Crystal record: CsAg2Fe2F7 (I4/mmm)

The starting structure is that of RbK2Mn2F7 (I4/mmm), with Mn replaced by Fe, K replaced by Ag, and Rb replaced by Cs.

VASP relaxed the atoms and the lattice in PBE+U, with PBE PAW potentials (F, Fe_pv, Ag, Cs_sv), a 520 eV cutoff, Gaussian smearing of 0.05 eV, U = 5.3 eV on Fe d and 4×4×4 k-points along the computed cell's own vectors. r2SCAN was run once at that geometry, with no U, from the same starting spins. The spins are collinear and spin–orbit coupling is left out, so no moment has an orbital part. An atom's moment is the part within a sphere round it, so the atoms' moments needn't add up to the cell's. In a test, such moments on V to Ni lay typically 0.2 to 0.4 μB from measured ordered moments. In a test, a search of spin orders like the one below ended with antiparallel spins for three in four known antiferromagnets, and with parallel ones for seven in eight ferromagnets.

Computing times, on virtual CPUs of a shared Intel Xeon server
Method | k-points | Work | Runs | Total CPU time
PBE+U (VASP) | 4×4×4 | 1 cell of 24 atoms, relaxed | 9 | 6.1 h
r2SCAN (VASP) | 4×4×4 | 1 cell of 24 atoms, fixed geometry | 1 | 2.5 h
A total includes any relaxation, mostly from another method's geometry, and further runs for band edges, spin states, other properties or references, whose cells and meshes can differ.

The PBE+U formation energy is against the pure elements, each relaxed by the same method but with no U on Fe. It includes the fitted corrections of Wang et al. (2021) that the Materials Project uses: −0.462 eV for each F and −2.256 eV for each Fe. In a test on known compounds, such values lay typically 0.05 eV per atom from measured enthalpies, and over 0.18 in one case of ten. It doesn't show whether the crystal is stable against other compounds.

Net spin moment of the 24-atom cell: PBE+U gives 0.00 μB, r2SCAN gives 0.00 μB
Formation energy: PBE+U gives −2.162 eV/atom
Volume: PBE+U gives 15.71 Å³ per atom

In PBE+U the state given has antiparallel spins that cancel, and a gap at the computed k-points. Its spins started with sizes of 5 μB on Fe. The cell was doubled to hold this order. The crystal was first relaxed from a start with parallel spins, and two other patterns of signs were then tried at that geometry. The lower lay 15 meV per atom of Fe below the first state, so it was relaxed in its turn and is the one given. The first had parallel spins, with a net moment of 16.00 μB for this cell. An order that wasn't tried may lie lower. The relaxation kept the symmetry of the atoms and their starting spins. Any distortions of under 0.02 Å were then averaged out.

The crystal is tetragonal (I4/mmm). Its 24-atom cell in extended XYZ format, in Å:
24
Lattice="4.304 4.304 0 -4.304 4.304 0 -2.152 2.152 10.1743" pbc="T T T"
F -2.152 8.608 8.01
F -4.304 6.456 8.01
F 0 4.304 4.143
F -2.152 6.456 6.031
F 0 0 0
F 2.152 4.304 2.165
F 0 2.152 2.165
F -2.152 4.304 8.01
F 0 6.456 8.01
F -4.304 4.304 4.143
F -2.152 2.152 6.031
F 0 4.304 0
F -2.152 4.304 2.165
F 0 6.456 2.165
Fe -2.152 6.456 8.017
Fe 0 4.304 2.158
Fe -2.152 2.152 8.017
Fe -4.304 4.304 2.158
Ag 0 4.304 6.407
Ag -2.152 6.456 3.767
Ag -4.304 4.304 6.407
Ag -2.152 2.152 3.767
Cs 2.152 2.152 0
Cs -2.152 2.152 0

Spin moments in μB, in the same order of atoms:
PBE+U: 0.00 0.00 −0.03 0.03 0.00 0.00 0.00 0.00 0.00 0.03 −0.03 0.00 0.00 0.00 3.77 −3.77 −3.77 3.77 0.00 0.00 0.00 0.00 0.00 0.00
r2SCAN: 0.00 0.00 −0.06 0.06 0.00 0.00 0.00 0.00 0.00 0.06 −0.06 0.00 0.00 0.00 3.68 −3.68 −3.68 3.68 −0.01 0.01 0.01 −0.01 0.00 0.00